Relaxed structures: Na

In pure Na, every Na atom was replaced by Mg, Ca or Ba. Each began in the structure of Na, and the atoms and the lattice relaxed within its symmetry.

Mg (Im-3m), unstable to distortion according to a learned potential, relaxed in PBEsol (VASP):
{"group": "Im-3m", "cell": {"a": 3.559}, "sites": [["Mg", "2a", 0, 0, 0]]}
